Magnetic moments of GdSmFe4Co13 (R3m)

The starting structure is that of SmNdFe4Co13 (R3m), with Nd replaced by Gd.

Method
VASP relaxed the atoms and the lattice in PBE+U, with PBE PAW potentials (Fe_pv, Co, Sm_3, Gd), a 520 eV cutoff, Gaussian smearing of 0.1 eV, U = 6 eV on Gd f and 4×4×4 k-points along the computed cell's own vectors. The spins are collinear and spin–orbit coupling is left out, so no moment has an orbital part. An atom's moment is the part within a sphere round it, so the atoms' moments needn't add up to the cell's. In a test, such moments on V to Ni lay typically 0.2 to 0.4 μB from measured ordered moments. In a test, a search of spin orders like the one below ended with antiparallel spins for three in four known antiferromagnets, and with parallel ones for seven in eight ferromagnets.

Computing times, on virtual CPUs of a shared Intel Xeon server
Method | k-points | Work | Runs | Total CPU time
PBE+U (VASP) | 4×4×4 | 1 cell of 19 atoms, relaxed | 4 | 2.2 h
A total includes any relaxation, mostly from another method's geometry, and further runs for band edges, spin states, other properties or references, whose cells and meshes can differ.

The 4f electrons of Sm are frozen in the core, as in Sm³⁺, so no computed moment includes theirs. By Hund's rules the free ion has 0.71 μB, from spin and orbit together, and a crystal's field can lower that. The PBE+U formation energy is against the pure elements, each relaxed by the same method, and has no fitted corrections. In a test on known compounds, such values lay typically 0.05 eV per atom from measured enthalpies, and over 0.18 in one case of ten. It doesn't show whether the crystal is stable against other compounds.

Structure
The crystal is trigonal, R3m (No. 160, hexagonal axes), with a = 8.364 Å, c = 12.238 Å. These and the sites are of the conventional cell, and the computed one has 19 atoms.

Element | Site | Position | Spin moment in PBE+U, without the 4f electrons of Sm (μB)
Fe | 9b | 0.3282, 0.1641, 0.1670 | 2.42
Fe | 3a | 0, 0, 0.9066 | 2.69
Co | 18c | 0.0004, 0.2874, 0.0001 | 1.54
Co | 9b | 0.5009, 0.0017, 0.1549 | 1.55
Co | 9b | 0.1677, 0.3355, 0.1771 | 1.52
Co | 3a | 0, 0, 0.0965 | 1.59
Sm | 3a | 0, 0, 0.6564 | −0.27
Gd | 3a | 0, 0, 0.3431 | −7.06

Results
Net spin moment of the 19-atom cell, without the 4f electrons of Sm: PBE+U gives 21.41 μB
Formation energy: PBE+U gives −0.084 eV/atom
Volume: PBE+U gives 13.01 Å³ per atom

In PBE+U the state given has antiparallel spins that don't cancel, and no gap or one of under 0.1 eV. Its spins started with sizes of 3 μB on Fe, 2.5 μB on Co and 7 μB on Gd. The crystal was first relaxed from a start with the spin of Gd opposed to those of the 3d metals, and one other pattern of signs was then tried at that geometry. The first state is the one given. The other had parallel spins, with a net moment of 35.51 μB for this cell, and lay 14 meV per atom of Co, Fe or Gd above it. An order that wasn't tried may lie lower. The relaxation kept the symmetry of the atoms and their starting spins. Any distortions of under 0.02 Å were then averaged out.